Monoclinic PdPt3SiGe3 from first principles

PdPt3SiGe3 was built from PdNi3SiGe3 (Pm; itself made from NiGe by substitution) by replacing Ni by Pt.

The geometry is from PBEsol (VASP, 500 eV cutoff) under symmetry constraints. Values from the machine-learned potential SevenNet-0 follow a separate relaxation.

Computing times, on virtual CPUs of a shared server
Method | k-points | One run
PBEsol (VASP) | 7×11×6 | 2 min on 8 CPUs
r2SCAN (VASP) | 7×11×6 | 8.3 min on 6 CPUs
SevenNet-0 | n/a | 1 s on 1 CPU
One run is the wall time to compute the 8-atom cell from scratch, at fixed geometry with those k-points, plus any analysis of its bands, orbitals and charges, which differs between methods.

The density of states is a broadened average over interpolated bands, and can be 20% or more from the value at the Fermi level itself.

The crystal is monoclinic, Pm (No. 6), with a = 5.696 Å, b = 3.647 Å, c = 6.078 Å, β = 90.1°. Its sites are Si 1b (0.311, 1/2, 0.916); Pt 1b (0.496, 1/2, 0.307), 1a (0.011, 0, 0.810), 1b (0.002, 1/2, 0.184); Ge 1a (0.683, 0, 0.083), 1a (0.184, 0, 0.414), 1b (0.816, 1/2, 0.587); Pd 1a (0.498, 0, 0.699).

Property | PBEsol | SevenNet-0
Formation energy (eV/atom) | −0.554 | −0.526
Volume per atom (Å³) | 15.78 | 16.45
Bulk modulus (GPa) | n/a | 136
Density of states at E_F (states/eV per atom) | 0.25 | n/a

It has no band gap in PBEsol.

At 0 K, SevenNet-0 finds no imaginary vibration in a supercell of 64 atoms.